PtNiSi (Pm)

PtNiSi was modelled from PtPdSi (Pm; itself made from Pd2Si by substitution) by replacing Pd by Ni.

Method
Structure relaxed by PBEsol in the program VASP. Relaxed separately: the machine-learned potential MACE-MPA-0.

Computing times, on virtual CPUs of a shared server
Method | k-points | One run
PBEsol (VASP) | 6×10×6 | 2 min on 2 CPUs
r2SCAN (VASP) | 6×10×6 | 3.9 min on 8 CPUs
MACE-MPA-0 | n/a | under 1 s on 1 CPU
One run is the wall time to compute the 9-atom cell from scratch, at fixed geometry with those k-points, plus any analysis of its bands, orbitals and charges, which differs between methods.

The density of states is a broadened average over interpolated bands, and can be 20% or more from the value at the Fermi level itself. The properties listed below are for a state with no moment on Ni.

Structure
{"space_group": "Pm (No. 6)", "abc_angstrom": [6.07, 3.482, 6.134], "angles": [90, 117.81, 90], "sites": [["Si", "1a", 0.684, 0, 0.3402], ["Si", "1a", 0.3394, 0, 0.6781], ["Si", "1b", 0.9936, 0.5, 0.0024], ["Ni", "1a", 0.0029, 0, 0.7397], ["Ni", "1a", 0.7441, 0, 0.0052], ["Ni", "1b", 0.9639, 0.5, 0.3792], ["Pt", "1a", 0.2566, 0, 0.2685], ["Pt", "1b", 0.628, 0.5, 0.6131], ["Pt", "1b", 0.3875, 0.5, 0.9737]]}

Properties
Formation energy (eV/atom): PBEsol gives −0.653, MACE-MPA-0 gives −0.588
Volume per atom (Å³): PBEsol gives 12.74, MACE-MPA-0 gives 13.12
Bulk modulus (GPa): MACE-MPA-0 gives 184
Density of states at E_F (states/eV per atom): PBEsol gives 0.23

It has no band gap in PBEsol, and the states at the Fermi level are mainly Ni d and Pt d.

Experiment
A sample of this composition has been made, with a cell that fits P-62m (Ackerbauer, 2009).

Stability
At 0 K, MACE-MPA-0 finds no imaginary vibration in a supercell of 72 atoms.